EuPbTi2O6 (I-42m)

This crystal was built from EuTiO3 (I4/mcm) by replacing 50% of the Eu by Ba in an ordered pattern, then replacing Ba by Pb.

Method
LDA: plane-wave DFT (our DFT code), gave the structure
AM05+U: plane-wave DFT (VASP; U = 3 eV on Ti d, U = 6 eV on Eu f), at the LDA geometry
MACE-MPA-0: machine-learned potential, relaxed for itself

Computing times, on virtual CPUs of a shared Intel Xeon (Granite Rapids) server
Method | k-points | One run
LDA (our DFT code) | 8×8×8 | 2 min on 2 CPUs
AM05+U (VASP) | 8×8×8 | not given
HSE06 (our DFT code) | 5×5×5 | 1.8 min on 8 CPUs
MACE-MPA-0 | n/a | under 1 s on 1 CPU
One run is the wall time to compute the 10-atom cell from scratch, at fixed geometry with those k-points, plus any analysis of its bands, orbitals and charges, which differs between methods.

Spin-orbit coupling is left out of the properties listed below, though the crystal holds Pb. LDA: Without U the 4f levels lie too near the Fermi level. AM05+U: An open 4f shell can settle in one of several states. Bulk EuPbTi2O6 was computed with parallel spins. At its relaxed geometry under LDA, the lower of two antiparallel starts ends within 15 meV per magnetic atom, so the true order is left open.

Structure
The crystal is tetragonal (I-42m). Its primitive cell in POSCAR format:
EuPbTi2O6
1.0
-2.7097 -2.7097 3.9045
2.7097 2.7097 3.9045
-2.7097 2.7097 -3.9045
O Ti Pb Eu
6 2 1 1
Direct
0.75 0.75 0
0.25 0.25 0
0.2154 0.7154 0.9176
0.7978 0.2978 0.0824
0.7022 0.7846 0.5
0.2846 0.2022 0.5
0 0 0
0.5 0.5 0
0.75 0.25 0.5
0.25 0.75 0.5

Stability
At 0 K, MACE-MPA-0 finds it unstable, with imaginary vibration at the zone centre (down to 89i cm⁻¹).

Properties
Method | Band gap (eV) | Formation energy (eV/atom) | Spin moment per atom (μB) | Volume per atom (Å³)
LDA | 0.00 | −3.098 | 0.68 | 11.47
AM05+U | 0.36 | n/a | 0.70 | n/a
MACE-MPA-0 | n/a | −2.885 | n/a | 12.39

It has no band gap in LDA, and the states at the Fermi level are mainly Eu f. r2SCAN in our DFT code has no result, as it didn't converge within the allowed steps.